Relaxed structures from a DFT study of interstitial C in PbTiO3 (P4mm)

They can include metastable forms and reference structures, such as a clean host or a free molecule. Learned potentials proposed many of the starting structures, and made any amorphous part.

A periodic cell (CO69Pb23Ti23, charge +4), relaxed in r2SCAN:
116
Lattice="-11.5269 3.8423 0 0 -11.5269 4.4826 -3.8423 7.6846 8.9651" pbc="T T T"
Ti -9.612 1.691 1.453
O -9.599 3.849 1.453
O -1.892 0.007 1.647
O -11.505 1.901 1.559
O -7.674 1.903 1.553
O -3.824 -1.925 1.688
O -9.601 -0.073 1.689
O -5.757 -0.006 1.662
O -3.835 1.925 1.68
Ti -9.601 -1.996 2.129
Ti -5.732 -1.914 2.121
Ti -1.897 -1.925 2.085
Ti -5.775 1.917 2.109
Ti -1.912 1.931 2.108
C -9.601 3.851 2.756
O -9.601 2.71 3.337
O -9.603 4.991 3.337
O -1.891 -1.922 3.848
O -5.731 -5.787 3.879
O -1.9 -5.724 3.876
O -9.618 -1.931 3.88
O -5.761 -1.884 3.895
O -5.777 1.915 3.873
O -1.904 1.92 3.871
O -9.608 -5.7 3.997
Pb -7.41 -7.681 4.384
Pb -11.691 -3.654 4.45
Pb -7.492 -3.687 4.448
Pb -3.816 -7.673 4.582
Pb -3.797 -3.829 4.587
Pb -11.584 0.018 4.606
Pb -7.643 0.002 4.596
Pb -3.859 -0.012 4.593
Pb -3.805 3.806 4.593
Pb -11.745 3.831 4.717
Pb -7.471 3.821 4.704
Ti -9.609 -5.513 5.929
O -11.518 -5.736 6.035
O -7.684 -5.741 6.021
O -5.767 -7.686 6.113
O -5.774 -3.825 6.142
O -11.537 -1.878 6.127
O -7.678 -1.871 6.131
O -9.609 0.078 6.139
O -1.91 -7.662 6.154
O -3.839 -5.748 6.179
O -1.914 -3.835 6.183
O -9.601 -3.749 6.166
O -3.841 -1.929 6.217
O -5.759 -0.008 6.164
O -11.535 1.932 6.244
O -7.682 1.919 6.228
O -3.842 1.92 6.203
O -9.6 3.835 6.231
O -7.683 5.743 6.189
O -11.528 5.753 6.226
O -13.445 7.681 6.181
O -13.495 3.828 6.271
O -5.71 3.829 6.264
Ti -5.779 -5.755 6.58
Ti -5.752 -1.935 6.648
Ti -9.609 -1.811 6.595
Ti -5.768 5.764 6.644
Ti -1.936 -5.762 6.653
Ti -1.94 -1.949 6.72
Ti -5.761 1.876 6.662
Ti -9.615 1.964 6.73
Ti -9.598 5.715 6.682
Ti -13.463 5.756 6.686
O -5.791 -5.773 8.342
O -13.427 -1.954 8.415
O -5.786 -1.971 8.411
O -9.621 -1.86 8.351
O -5.74 1.873 8.428
O -13.467 5.752 8.437
O -9.601 5.757 8.447
O -5.77 5.801 8.402
O -13.461 1.863 8.477
O -9.62 1.91 8.487
O -13.434 9.522 8.484
Pb -4.005 3.67 8.936
Pb -11.36 7.538 8.965
Pb -3.844 -3.885 9.083
Pb -11.568 -3.837 9.086
Pb -7.649 -3.846 9.053
Pb -3.839 -0.053 9.074
Pb -11.527 -0.022 9.094
Pb -7.694 -0.014 9.056
Pb -11.53 3.799 9.103
Pb -7.715 3.851 9.082
Pb -7.697 7.711 9.061
O -9.608 -3.909 10.61
O -5.768 -3.868 10.629
O -7.687 -1.97 10.59
O -7.68 1.904 10.643
O -3.846 1.887 10.639
O -5.756 3.827 10.606
O -3.815 -5.77 10.702
O -11.544 -1.971 10.656
O -3.826 -1.969 10.695
O -9.617 -0.033 10.677
O -5.766 -0.021 10.674
O -11.545 1.905 10.711
O -13.457 3.785 10.68
O -9.599 3.837 10.679
O -11.516 5.734 10.661
O -13.428 -0.034 10.765
Ti -9.59 -1.967 11.05
Ti -13.453 -1.945 11.142
Ti -5.775 -1.919 11.063
Ti -13.445 1.896 11.133
Ti -9.582 1.912 11.073
Ti -5.774 1.925 11.068
O -9.586 -1.954 12.816
O -5.794 -1.957 12.831
Pb -4.097 -3.802 13.357

A periodic cell (CO69Pb23Ti23), relaxed in r2SCAN:
116
Lattice="-11.5269 3.8423 0 0 -11.5269 4.4826 -3.8423 7.6846 8.9651" pbc="T T T"
Pb -0.046 -0.055 0.03
O -9.606 3.737 1.39
O -3.841 -1.928 1.678
O -9.607 0.009 1.65
O -5.749 0.004 1.684
O -1.921 -0.002 1.671
O -11.547 1.904 1.662
O -7.668 1.91 1.671
O -3.837 1.925 1.688
Ti -9.605 -1.89 2.117
Ti -5.756 -1.911 2.123
Ti -1.923 -1.919 2.131
Ti -5.758 1.925 2.133
Ti -1.911 1.925 2.116
Ti -9.61 1.953 2.077
O -9.61 2.042 3.849
C -9.606 5.21 3.778
O -5.722 -5.767 3.885
O -1.932 -5.736 3.893
O -5.751 -1.899 3.883
O -1.919 -1.914 3.893
O -9.604 -1.832 3.866
O -5.762 1.923 3.897
O -1.897 1.905 3.874
O -9.604 -5.77 3.969
Pb -7.634 -7.736 4.512
Pb -11.556 -3.762 4.531
Pb -7.654 -3.766 4.526
Pb -3.839 -7.675 4.592
Pb -3.842 -3.835 4.583
Pb -11.526 0.021 4.583
Pb -7.686 0.014 4.583
Pb -3.835 0.005 4.579
Pb -11.531 3.782 4.625
Pb -7.698 3.773 4.628
Pb -3.87 3.832 4.581
O -9.602 -3.729 5.912
O -11.534 -5.763 6.092
O -7.671 -5.768 6.081
O -9.609 0.01 6.143
O -5.758 -7.686 6.158
O -1.917 -7.667 6.173
O -3.847 -5.752 6.165
O -5.768 -3.83 6.162
O -1.933 -3.831 6.165
O -11.547 -1.89 6.153
O -7.665 -1.889 6.151
O -3.841 -1.915 6.167
O -5.751 0.006 6.158
O -11.53 1.914 6.191
O -7.686 1.908 6.192
O -3.835 1.918 6.168
O -13.455 3.835 6.193
O -5.758 3.831 6.183
O -11.517 5.767 6.176
O -7.701 5.764 6.166
O -13.474 7.676 6.163
Ti -9.604 -5.768 6.26
O -9.601 3.798 6.352
Ti -5.773 -5.757 6.6
Ti -1.931 -5.747 6.619
Ti -9.606 -1.924 6.577
Ti -5.755 -1.91 6.615
Ti -1.933 -1.924 6.646
Ti -5.75 1.91 6.634
Ti -13.437 5.752 6.627
Ti -5.792 5.754 6.616
Ti -9.611 1.9 6.688
Ti -9.611 5.743 6.666
O -9.591 -5.057 8.109
O -9.605 -1.967 8.342
O -5.79 -5.764 8.359
O -13.458 -1.904 8.386
O -5.753 -1.913 8.379
O -9.617 1.847 8.448
O -13.46 1.906 8.403
O -5.758 1.898 8.391
O -5.79 5.736 8.373
O -13.443 5.755 8.387
O -9.605 5.775 8.429
O -13.474 9.518 8.357
Pb -3.835 -3.836 9.091
Pb -11.611 -3.747 9.089
Pb -7.599 -3.737 9.102
Pb -11.527 0.009 9.094
Pb -7.689 0.003 9.077
Pb -3.835 -0.004 9.091
Pb -11.532 3.833 9.093
Pb -7.693 3.842 9.068
Pb -3.847 3.835 9.054
Pb -11.522 7.681 9.06
Pb -7.69 7.689 9.069
O -3.864 -5.767 10.639
O -7.681 1.909 10.641
O -3.845 1.924 10.647
O -5.779 3.842 10.644
O -11.524 5.765 10.646
O -9.603 -3.847 10.68
O -5.747 -3.832 10.691
O -11.539 -1.918 10.67
O -7.675 -1.907 10.668
O -3.833 -1.91 10.691
O -13.465 0.006 10.691
O -9.608 -0.019 10.659
O -5.757 0.004 10.664
O -11.538 1.91 10.688
O -13.441 3.837 10.688
O -9.607 3.836 10.655
Ti -13.477 -1.932 11.096
Ti -9.601 -1.948 11.113
Ti -5.753 -1.903 11.136
Ti -9.597 1.91 11.096
Ti -5.766 1.933 11.099
Ti -13.448 1.923 11.159
O -9.589 -1.942 12.871
O -5.79 -1.904 12.887

A periodic cell (CO69Pb23Ti23, charge -2), relaxed in r2SCAN:
116
Lattice="-11.5269 3.8423 0 0 -11.5269 4.4826 -3.8423 7.6846 8.9651" pbc="T T T"
Pb -11.531 3.836 0.067
O -9.607 3.783 1.542
O -3.853 -1.926 1.615
O -9.6 0.013 1.628
O -5.748 -0.002 1.62
O -3.833 1.927 1.63
O -1.923 0 1.664
O -11.539 1.904 1.676
O -7.662 1.909 1.67
Ti -9.604 -1.893 2.079
Ti -5.756 -1.913 2.091
Ti -1.934 -1.929 2.094
Ti -9.601 1.934 2.091
Ti -5.741 1.915 2.109
Ti -1.914 1.94 2.07
O -5.749 -5.79 3.85
O -2.008 -2.006 3.843
O -5.735 -1.886 3.845
O -9.592 -1.84 3.826
O -1.889 1.922 3.837
O -9.595 -5.776 3.871
O -1.951 -5.72 3.859
O -5.666 1.845 3.859
O -9.6 2.003 3.857
C -9.617 5.371 3.997
Pb -11.481 3.969 4.449
Pb -7.673 -7.692 4.548
Pb -11.512 -3.797 4.522
Pb -7.687 -3.809 4.525
Pb -7.762 3.962 4.453
Pb -3.848 -7.663 4.564
Pb -3.827 -3.811 4.561
Pb -3.812 0.011 4.592
Pb -11.536 0.062 4.59
Pb -7.669 0.057 4.591
Pb -3.883 3.822 4.618
O -9.599 -3.734 5.88
O -1.932 -7.66 6.139
O -7.667 -5.761 6.077
O -3.856 -5.761 6.136
O -11.54 -5.742 6.076
O -1.956 -3.84 6.14
O -11.551 -1.896 6.133
O -7.663 -1.887 6.132
O -9.608 0 6.1
O -5.717 -0.004 6.142
O -5.76 -7.685 6.153
O -5.777 -3.83 6.152
O -3.843 -1.945 6.15
O -3.839 1.912 6.152
O -11.571 5.768 6.216
O -7.651 5.782 6.203
O -13.509 7.689 6.224
O -11.538 1.839 6.281
O -7.672 1.833 6.279
O -13.509 3.836 6.291
O -9.598 3.779 6.322
O -5.693 3.84 6.278
Ti -9.606 -5.768 6.526
Ti -9.603 -1.914 6.547
Ti -9.614 5.729 6.546
Ti -5.772 -5.745 6.581
Ti -1.935 -5.741 6.591
Ti -5.748 -1.904 6.597
Ti -5.778 1.929 6.643
Ti -5.776 5.759 6.65
Ti -1.906 -1.904 6.651
Ti -9.608 1.917 6.669
Ti -13.455 5.753 6.667
O -9.597 -4.777 8.141
O -5.801 -5.765 8.347
O -9.612 -1.936 8.316
O -9.607 5.756 8.341
O -13.47 -1.891 8.355
O -5.743 -1.892 8.363
O -13.479 1.888 8.416
O -9.611 1.855 8.443
O -5.742 1.878 8.405
O -13.462 5.774 8.433
O -5.764 5.768 8.412
O -13.474 9.604 8.372
Pb -11.52 0.01 9.049
Pb -7.687 0.013 9.047
Pb -3.85 3.845 9.04
Pb -11.515 3.859 9.043
Pb -7.71 3.854 9.02
Pb -11.502 7.682 9.025
Pb -7.695 7.674 9.018
Pb -11.598 -3.759 9.06
Pb -7.612 -3.751 9.061
Pb -3.835 -3.842 9.073
Pb -3.847 -0.004 9.054
O -3.851 -5.741 10.627
O -13.467 0.007 10.638
O -9.607 -0.014 10.624
O -5.763 0.007 10.648
O -11.528 1.911 10.627
O -7.688 1.911 10.609
O -3.847 1.931 10.633
O -13.433 3.85 10.639
O -9.609 3.841 10.614
O -5.781 3.837 10.591
O -11.513 5.778 10.598
O -9.616 -3.827 10.675
O -5.713 -3.821 10.719
O -11.545 -1.898 10.666
O -7.675 -1.901 10.672
O -3.839 -1.89 10.652
Ti -13.471 -1.921 11.102
Ti -9.605 -1.94 11.098
Ti -5.753 -1.908 11.126
Ti -13.445 1.928 11.079
Ti -9.604 1.908 11.06
Ti -5.77 1.936 11.067
O -9.6 -1.925 12.856
O -5.775 -1.901 12.88

A periodic cell (CO69Pb23Ti23, charge -1, atomic moments summing to 0.7 μB), relaxed in r2SCAN:
116
Lattice="-11.5269 3.8423 0 0 -11.5269 4.4826 -3.8423 7.6846 8.9651" pbc="T T T"
Pb -0.025 -0.023 0.04
O -9.607 3.768 1.456
O -3.845 -1.923 1.637
O -9.603 0.019 1.629
O -5.748 0.005 1.644
O -1.921 0.002 1.66
O -11.543 1.912 1.658
O -7.669 1.917 1.659
O -3.836 1.931 1.652
Ti -9.604 -1.886 2.09
Ti -5.757 -1.909 2.098
Ti -1.928 -1.919 2.103
Ti -5.753 1.924 2.112
Ti -1.913 1.935 2.088
Ti -9.607 1.951 2.073
O -9.6 -1.833 3.839
O -1.887 1.917 3.85
O -9.607 2.039 3.842
O -9.605 -5.77 3.915
O -5.733 -5.774 3.855
O -1.938 -5.725 3.866
O -1.957 -1.951 3.858
O -5.747 -1.89 3.856
O -5.723 1.894 3.869
C -9.611 5.285 3.882
Pb -7.659 -7.708 4.519
Pb -11.534 -3.781 4.523
Pb -7.671 -3.789 4.515
Pb -11.496 3.861 4.539
Pb -7.737 3.851 4.54
Pb -3.844 -7.666 4.567
Pb -3.84 -3.822 4.558
Pb -11.53 0.041 4.581
Pb -7.68 0.037 4.579
Pb -3.822 0.01 4.573
Pb -3.876 3.829 4.587
O -9.601 -3.728 5.894
O -5.762 -7.681 6.144
O -1.924 -7.661 6.149
O -7.67 -5.754 6.061
O -3.852 -5.752 6.141
O -11.538 -5.746 6.069
O -5.772 -3.828 6.146
O -1.945 -3.832 6.145
O -11.548 -1.889 6.138
O -7.664 -1.888 6.137
O -3.84 -1.923 6.15
O -9.607 0.006 6.118
O -5.737 0.004 6.14
O -11.53 1.885 6.22
O -7.683 1.881 6.222
O -3.838 1.918 6.151
O -13.473 3.841 6.221
O -5.733 3.839 6.206
O -11.538 5.772 6.173
O -7.683 5.772 6.16
O -13.489 7.685 6.18
O -9.603 3.789 6.343
Ti -9.607 -5.764 6.391
Ti -5.776 -5.751 6.58
Ti -1.935 -5.742 6.599
Ti -9.605 -1.916 6.56
Ti -5.75 -1.907 6.599
Ti -1.917 -1.91 6.633
Ti -5.766 1.922 6.625
Ti -9.612 5.739 6.604
Ti -13.446 5.754 6.631
Ti -5.785 5.759 6.613
Ti -9.61 1.909 6.678
O -9.598 -4.919 8.129
O -5.803 -5.765 8.341
O -9.608 -1.954 8.326
O -13.469 -1.894 8.365
O -5.744 -1.9 8.363
O -9.617 1.846 8.445
O -13.465 1.903 8.395
O -5.748 1.896 8.384
O -13.449 5.767 8.394
O -9.607 5.779 8.374
O -5.779 5.754 8.372
O -13.476 9.571 8.356
Pb -3.848 3.845 9.036
Pb -7.698 3.852 9.032
Pb -11.515 7.687 9.034
Pb -7.689 7.691 9.036
Pb -11.6 -3.752 9.065
Pb -3.839 -3.838 9.073
Pb -7.613 -3.746 9.066
Pb -11.528 0.009 9.069
Pb -7.685 0.008 9.055
Pb -3.839 -0.001 9.067
Pb -11.526 3.848 9.063
O -3.858 -5.751 10.622
O -9.607 -0.013 10.633
O -5.757 0.008 10.647
O -11.535 1.913 10.649
O -7.683 1.916 10.611
O -3.844 1.934 10.627
O -9.608 3.842 10.622
O -5.78 3.843 10.605
O -11.52 5.777 10.613
O -9.608 -3.834 10.666
O -5.737 -3.825 10.691
O -11.542 -1.905 10.663
O -7.677 -1.901 10.657
O -3.837 -1.9 10.665
O -13.47 0.011 10.658
O -13.437 3.848 10.657
Ti -13.474 -1.924 11.09
Ti -9.604 -1.943 11.096
Ti -5.756 -1.904 11.12
Ti -13.448 1.93 11.115
Ti -9.6 1.913 11.064
Ti -5.766 1.938 11.072
O -9.593 -1.93 12.854
O -5.785 -1.899 12.872

A periodic cell (CO69Pb23Ti23, charge +1, atomic moments summing to 0.7 μB), relaxed in r2SCAN:
116
Lattice="-11.5269 3.8423 0 0 -11.5269 4.4826 -3.8423 7.6846 8.9651" pbc="T T T"
Pb -11.517 3.876 0.112
O -9.627 0.016 1.581
O -3.858 -1.902 1.692
O -5.766 0.017 1.673
O -1.929 0.011 1.697
O -11.543 1.94 1.658
O -7.676 1.929 1.677
O -3.84 1.929 1.695
O -9.606 3.848 1.682
Ti -5.805 -1.91 2.121
Ti -1.942 -1.91 2.138
Ti -9.616 1.916 2.107
Ti -5.754 1.927 2.15
Ti -1.934 1.911 2.179
C -10.042 -1.923 3.543
O -1.84 -5.767 3.807
O -9.596 -5.712 3.871
O -5.774 -5.742 3.905
O -5.812 -1.92 3.882
O -1.911 -1.947 3.902
O -9.616 1.885 3.864
O -5.771 1.898 3.913
O -1.938 1.915 3.936
O -9.605 5.738 3.937
O -9.256 -1.944 4.458
Pb -7.694 -7.684 4.596
Pb -3.847 -7.683 4.584
Pb -7.577 -3.969 4.625
Pb -11.622 -3.897 4.623
Pb -3.833 -3.846 4.592
Pb -11.609 0.039 4.615
Pb -3.834 -0.015 4.603
Pb -7.571 0.082 4.619
Pb -11.51 3.837 4.582
Pb -3.838 3.849 4.607
Pb -7.696 3.855 4.582
O -7.685 5.764 6.148
O -5.745 -7.687 6.18
O -1.922 -7.691 6.175
O -11.533 -5.771 6.205
O -7.665 -5.783 6.205
O -3.821 -5.769 6.172
O -5.736 -3.859 6.189
O -1.914 -3.85 6.161
O -11.52 -1.93 6.21
O -3.834 -1.929 6.166
O -9.604 -0.001 6.241
O -5.736 0.001 6.194
O -11.53 1.929 6.176
O -7.679 1.931 6.152
O -3.829 1.93 6.194
O -9.605 3.833 6.159
O -13.451 3.85 6.176
O -5.759 3.852 6.173
O -11.531 5.757 6.156
O -13.44 7.686 6.18
O -9.594 -3.857 6.268
O -7.646 -1.919 6.389
Ti -1.926 -1.915 6.626
Ti -9.602 1.897 6.619
Ti -5.763 1.941 6.625
Ti -13.434 5.775 6.596
Ti -9.601 5.762 6.598
Ti -5.774 5.786 6.598
Ti -9.605 -5.756 6.66
Ti -5.732 -5.784 6.657
Ti -1.899 -5.77 6.651
Ti -9.583 -1.935 6.709
Ti -5.774 -1.939 6.664
O -5.739 -5.777 8.412
O -13.444 -1.923 8.406
O -5.711 -1.946 8.429
O -13.45 1.905 8.38
O -9.599 1.933 8.385
O -5.843 1.941 8.371
O -13.397 5.774 8.393
O -9.594 5.766 8.358
O -5.79 5.791 8.364
O -13.435 9.644 8.379
O -9.633 -1.921 8.483
Pb -3.953 -0.11 8.949
Pb -3.961 3.985 8.947
Pb -11.426 3.768 9.002
Pb -11.424 7.784 8.996
Pb -11.515 -3.827 9.072
Pb -7.69 -3.827 9.064
Pb -3.83 -3.85 9.076
Pb -11.526 -0.006 9.074
Pb -7.715 0.002 9.055
Pb -7.701 3.868 9.056
Pb -7.673 7.688 9.068
O -3.909 1.942 10.33
Ti -13.506 5.78 10.42
O -5.765 -3.835 10.649
O -3.842 -1.915 10.636
O -5.759 -0.005 10.604
O -11.519 1.944 10.64
O -7.689 1.929 10.644
O -9.61 3.847 10.641
O -13.47 3.856 10.555
O -5.769 3.872 10.608
O -11.538 5.777 10.569
O -3.839 -5.762 10.667
O -9.609 -3.843 10.656
O -11.527 -1.916 10.664
O -7.68 -1.918 10.652
O -13.442 0.017 10.654
O -9.605 0.015 10.66
Ti -5.758 1.929 11.011
Ti -13.44 -1.896 11.104
Ti -9.597 -1.913 11.08
Ti -5.763 -1.915 11.086
Ti -9.598 1.926 11.103
Ti -13.447 1.951 11.077
O -9.599 -1.911 12.849
O -5.745 -1.881 12.853

A periodic cell (CO69Pb23Ti23, charge +3, atomic moments summing to 0.8 μB), relaxed in r2SCAN:
116
Lattice="-11.5269 3.8423 0 0 -11.5269 4.4826 -3.8423 7.6846 8.9651" pbc="T T T"
Ti -9.61 1.65 1.383
O -9.608 -0.108 1.528
O -11.489 1.93 1.531
O -7.702 1.919 1.528
O -1.901 0.019 1.649
O -3.826 -1.92 1.689
O -5.768 -0.005 1.655
O -3.837 1.933 1.706
Ti -9.608 -2.015 2.088
Ti -5.752 -1.928 2.132
Ti -1.887 -1.92 2.076
Ti -5.791 1.932 2.088
Ti -1.91 1.936 2.14
O -9.584 3.765 2.156
C -9.558 3.225 3.313
O -9.595 1.979 3.514
O -9.612 -1.915 3.841
O -1.852 -1.897 3.834
O -5.825 1.948 3.849
O -5.768 -5.786 3.899
O -1.89 -5.75 3.905
O -5.783 -1.911 3.893
O -1.897 1.916 3.905
O -9.593 5.978 3.891
O -9.602 -5.808 3.955
Pb -0.174 -11.421 4.463
Pb -7.481 -7.596 4.451
Pb -3.857 -0.005 4.545
Pb -3.795 -7.673 4.598
Pb -11.534 -3.782 4.561
Pb -7.663 -3.797 4.55
Pb -3.84 -3.839 4.575
Pb -11.568 -0.002 4.566
Pb -7.664 -0.02 4.55
Pb -3.813 3.851 4.57
Pb -11.678 3.942 4.671
Pb -7.534 3.956 4.684
O -5.767 -7.668 6.129
O -9.601 -3.752 6.146
O -1.908 -3.828 6.14
O -7.686 -1.885 6.146
O -3.841 -1.912 6.143
O -5.773 0.003 6.118
O -9.607 0.061 6.135
O -11.513 1.965 6.144
O -7.703 1.952 6.122
O -1.886 -7.676 6.183
O -11.482 -5.789 6.164
O -7.715 -5.783 6.151
O -3.839 -5.748 6.178
O -5.782 -3.84 6.157
O -11.521 -1.879 6.155
O -3.861 1.936 6.153
O -13.47 3.856 6.152
O -9.59 3.864 6.211
O -5.745 3.859 6.179
O -11.536 5.786 6.19
O -7.661 5.791 6.165
O -13.461 7.712 6.21
Ti -5.764 -5.751 6.612
Ti -1.915 -5.747 6.63
Ti -9.597 -5.559 6.621
Ti -5.761 -1.92 6.605
Ti -1.923 -1.93 6.609
Ti -9.603 -1.827 6.618
Ti -5.789 1.89 6.575
Ti -13.48 5.782 6.636
Ti -9.59 5.764 6.601
Ti -5.732 5.808 6.632
Ti -9.611 1.96 6.667
O -5.775 1.899 8.342
O -5.774 -5.774 8.377
O -13.444 -1.897 8.39
O -9.607 -1.876 8.377
O -5.75 -1.907 8.364
O -13.449 1.901 8.362
O -9.609 1.923 8.426
O -13.475 5.713 8.383
O -9.588 5.773 8.372
O -5.754 5.802 8.391
O -13.44 9.645 8.459
Pb -4.043 3.649 8.904
Pb -11.322 7.518 8.914
Pb -11.509 -3.805 9.073
Pb -7.685 -3.798 9.056
Pb -3.833 -3.829 9.058
Pb -3.846 -0.065 9.055
Pb -11.522 0.01 9.075
Pb -7.677 0.007 9.072
Pb -11.532 3.791 9.069
Pb -7.717 3.851 9.076
Pb -7.678 7.705 9.074
O -3.851 1.894 10.609
O -5.737 3.832 10.613
O -11.515 5.745 10.613
O -3.818 -5.753 10.667
O -9.608 -3.825 10.676
O -5.741 -3.829 10.668
O -11.537 -1.906 10.687
O -7.674 -1.912 10.657
O -3.834 -1.935 10.674
O -13.451 -0.017 10.679
O -9.603 0.006 10.663
O -5.76 -0.004 10.662
O -11.528 1.907 10.684
O -7.673 1.926 10.661
O -13.445 3.793 10.664
O -9.596 3.839 10.655
Ti -13.436 -1.911 11.109
Ti -9.584 -1.908 11.103
Ti -5.762 -1.906 11.103
Ti -9.591 1.924 11.091
Ti -5.762 1.911 11.109
Ti -13.444 1.89 11.158
O -9.581 -1.891 12.866
O -5.74 -1.935 12.875

A periodic cell (CO36Pb12Ti12, charge +2), relaxed in r2SCAN:
61
Lattice="7.6846 -3.8423 4.4826 3.8423 7.6846 -4.4826 -3.8423 7.6846 4.4826" pbc="T T T"
O 3.814 5.745 -2.745
Ti 5.516 5.484 -2.139
O 1.968 1.837 -0.65
O 1.898 5.701 -0.565
O 1.992 9.59 -0.585
O 5.628 5.548 -0.394
Pb 11.423 3.824 -0.005
Pb 0 7.648 0.01
Pb 3.87 11.464 -0.039
Pb -0.008 3.826 0.067
Pb 7.669 3.776 0.127
Pb 3.849 7.638 0.092
Pb 3.823 3.766 0.173
Pb 7.733 7.652 0.194
C 3.303 -0.58 1.491
O 0.021 5.76 1.633
O 1.958 7.665 1.619
O 0.036 9.635 1.579
O 3.858 9.582 1.601
O 5.822 -0.035 1.709
O 0.08 1.757 1.694
O 7.677 1.891 1.684
O 5.776 3.785 1.75
O 9.612 3.796 1.679
O 3.826 5.7 1.742
O 7.719 5.733 1.715
O 5.767 7.662 1.68
O 1.99 11.5 1.65
O 3.821 1.923 1.773
O 1.865 3.824 1.77
O 2.143 -0.208 1.985
Ti 1.975 9.58 2.033
Ti 5.768 5.717 2.115
Ti 9.645 5.707 2.14
Ti 1.929 5.768 2.132
Ti 5.763 9.611 2.061
Ti 5.732 1.844 2.171
Ti 9.548 1.889 2.163
Ti 1.933 1.998 2.194
O -1.833 5.826 3.839
O 1.985 9.62 3.808
O 5.778 9.626 3.827
O 5.908 -1.998 3.871
O 5.781 1.84 3.937
O 1.837 5.82 3.901
O 5.807 5.789 3.882
Pb 0.125 7.821 3.9
O 1.891 1.957 3.951
Pb 7.607 7.627 4.449
Pb 3.896 3.808 4.522
Pb 3.854 7.706 4.524
O 3.851 1.921 6.138
O 5.79 3.84 6.081
O 1.845 3.888 6.118
O 3.885 5.722 6.128
O 5.768 7.678 6.108
O 5.82 -0.05 6.177
O -0.151 5.937 6.428
Ti 5.812 5.765 6.548
Ti 5.798 1.922 6.574
Ti 2.071 5.76 6.587

A periodic cell (CO69Pb23Ti23, charge -2), relaxed in r2SCAN:
116
Lattice="-11.5269 3.8423 0 0 -11.5269 4.4826 -3.8423 7.6846 8.9651" pbc="T T T"
Pb -11.522 3.842 0.094
O -3.84 1.911 1.63
O -3.836 -1.891 1.69
O -9.599 -0.007 1.706
O -5.765 0.001 1.663
O -1.919 0.008 1.668
O -7.683 1.939 1.677
O -11.53 1.955 1.686
O -9.606 3.858 1.665
Ti -5.758 -1.919 2.131
Ti -1.912 -1.918 2.119
Ti -9.626 1.915 2.107
Ti -5.752 1.927 2.092
Ti -1.925 1.925 2.104
Ti -9.591 -1.938 2.177
O -1.954 -5.779 3.832
O -5.725 -5.75 3.839
O -5.688 1.922 3.84
O -9.609 -5.763 3.933
O -9.642 -1.96 3.937
O -5.699 -1.955 3.888
O -1.921 -1.926 3.88
O -9.667 1.928 3.86
O -1.93 1.934 3.862
O -9.668 5.808 3.874
Pb -3.842 -7.663 4.549
Pb -7.685 -7.671 4.59
Pb -11.523 -3.83 4.566
Pb -7.677 -3.823 4.589
Pb -3.846 -3.841 4.556
Pb -11.53 -0.012 4.579
Pb -7.678 0.035 4.561
Pb -3.833 0.006 4.577
Pb -11.529 3.846 4.58
Pb -7.685 3.806 4.568
Pb -3.83 3.85 4.593
C -7.733 1.918 5.908
O -5.743 -7.669 6.137
O -1.961 -7.69 6.135
O -3.845 -5.754 6.126
O -11.533 -5.746 6.144
O -1.903 -3.865 6.149
O -9.59 -3.844 6.137
O -5.763 -3.838 6.144
O -11.555 1.912 6.083
O -3.798 1.913 6.107
O -7.671 -5.748 6.16
O -11.554 -1.99 6.166
O -3.825 -1.952 6.164
O -7.678 -1.888 6.194
O -5.682 -0.015 6.22
O -13.435 3.842 6.17
O -9.734 3.877 6.248
O -5.683 3.85 6.235
O -7.691 5.717 6.203
O -11.55 5.824 6.165
O -13.479 7.706 6.179
O -9.726 -0.043 6.252
Ti -9.61 -5.751 6.601
Ti -5.75 -5.752 6.617
Ti -1.927 -5.774 6.612
Ti -9.614 -1.918 6.625
Ti -5.754 -1.918 6.63
Ti -1.915 -1.933 6.597
Ti -9.639 1.918 6.642
Ti -9.625 5.75 6.646
Ti -13.45 5.778 6.614
Ti -5.756 5.755 6.645
Ti -5.723 1.916 6.654
O -7.607 1.916 7.32
O -5.691 -5.723 8.37
O -9.611 -1.969 8.389
O -5.753 -1.955 8.388
O -13.485 -1.936 8.367
O -13.381 1.887 8.355
O -13.504 5.777 8.376
O -9.63 5.784 8.407
O -5.759 5.783 8.403
O -13.42 9.635 8.4
O -9.912 1.919 8.489
O -5.389 1.904 8.491
Pb -3.849 0.048 9.037
Pb -11.505 0.054 9.037
Pb -11.512 3.783 9.044
Pb -3.85 3.776 9.022
Pb -7.696 -3.874 9.091
Pb -11.52 -3.834 9.069
Pb -3.836 -3.846 9.088
Pb -7.691 -0.033 9.067
Pb -7.688 3.853 9.06
Pb -11.541 7.671 9.095
Pb -7.687 7.682 9.053
O -9.596 -3.852 10.646
O -5.784 -3.858 10.647
O -5.752 -0.023 10.638
O -7.681 1.914 10.558
O -9.602 3.852 10.637
O -5.755 3.851 10.64
O -3.834 -5.722 10.67
O -11.524 -1.954 10.681
O -7.688 -1.951 10.681
O -3.843 -1.964 10.695
O -13.432 0.005 10.676
O -9.611 -0.018 10.656
O -11.548 1.926 10.7
O -3.813 1.914 10.7
O -13.453 3.835 10.704
O -11.524 5.768 10.684
Ti -9.613 1.923 11.043
Ti -5.748 1.916 11.036
Ti -13.431 -1.9 11.123
Ti -9.614 -1.933 11.112
Ti -5.76 -1.933 11.104
Ti -13.461 1.928 11.136
O -9.619 -1.93 12.874
O -5.767 -1.93 12.862
